Crystal record: HfZrN2 (P4/mmm)

The starting structure is that of HfN (Fm-3m), with 1/2 of the Hf replaced by Zr in one ordered arrangement.

The geometry is from PBEsol (VASP, 520 eV cutoff) under symmetry constraints. Values from the machine-learned potential MACE-MPA-0 follow a separate relaxation.

Computing times, on virtual CPUs of a shared server
Method | k-points | One run
PBEsol (VASP) | 11×11×8 | 47 s on 1 CPU
r2SCAN (VASP) | 11×11×8 | 3.3 min on 1 CPU
HSE06 (VASP) | 6×6×5 | 5.3 min on 8 CPUs
MACE-MPA-0 | n/a | under 1 s on 1 CPU
One run is the wall time to compute the 4-atom cell from scratch, at fixed geometry with those k-points, plus any analysis of its bands, orbitals and charges, which differs between methods.

The Fermi velocity is from interpolated bands, which at times puts it 10 to 20% too low. The density of states is a broadened average over interpolated bands, and can be 20% or more from the value at the Fermi level itself.

{"space_group": "P4/mmm (No. 123)", "abc_angstrom": [3.199, 3.199, 4.52], "angles": [90, 90, 90], "sites": [["N", "1b", 0, 0, 0.5], ["N", "1c", 0.5, 0.5, 0], ["Zr", "1d", 0.5, 0.5, 0.5], ["Hf", "1a", 0, 0, 0]]}

At 0 K, PBEsol finds no imaginary vibration at the zone centre.

Formation energy (eV/atom): PBEsol gives −1.970, MACE-MPA-0 gives −1.777
Volume per atom (Å³): PBEsol gives 11.56, MACE-MPA-0 gives 11.94
Bulk modulus (GPa): PBEsol gives 281, MACE-MPA-0 gives 267
Density of states at E_F (states/eV per atom): PBEsol gives 0.31
Shear modulus (GPa): PBEsol gives 166, MACE-MPA-0 gives 124
Debye temperature from elasticity (K): PBEsol gives 576, MACE-MPA-0 gives 504
Highest phonon at Γ (cm⁻¹): PBEsol gives 526, MACE-MPA-0 gives 455
Mean Fermi velocity (10⁵ m/s): PBEsol gives 10.1

It has no band gap in PBEsol, and the states at the Fermi level are mainly Zr d and Hf d.